Relaxed structures: WO3

Superlattices of WO3 and MoO3 were built with (100) interfaces. Each has n planes of W and then n of Mo, and n was varied. Each stands free: its atoms and lattice relaxed, so the two kinds of layer share one in-plane lattice. The two pure crystals are given unstrained, in the same structure.

MoWO6 (P4mm), 1 + 1 superlattice, relaxed in PBEsol (Quantum ESPRESSO):
{"group": "P4mm", "cell": {"a": 5.298, "c": 3.972}, "sites": [["Mo", "1b", 0.5, 0.5, 0.0746], ["O", "1a", 0, 0, 0.4878], ["O", "1b", 0.5, 0.5, 0.5065], ["O", "4d", 0.251, 0.251, 0.9999], ["W", "1a", 0, 0, 0.9317]]}

MoWO6 (P21/m), 2 + 2 superlattice, unstable to distortion according to a learned potential, relaxed in PBEsol (Quantum ESPRESSO):
{"group": "P2_1/m", "cell": {"a": 3.972, "b": 5.297, "c": 10.6, "beta": 90.01}, "sites": [["Mo", "2e", 0.076, 0.25, 0.376], ["O", "2a", 0, 0, 0], ["O", "2c", 0, 0, 0.5], ["O", "2e", 0.4893, 0.75, 0.1262], ["O", "2e", 0.492, 0.75, 0.6238], ["O", "4f", 0.0012, 0.0012, 0.2513], ["W", "2e", 0.067, 0.25, 0.874]]}
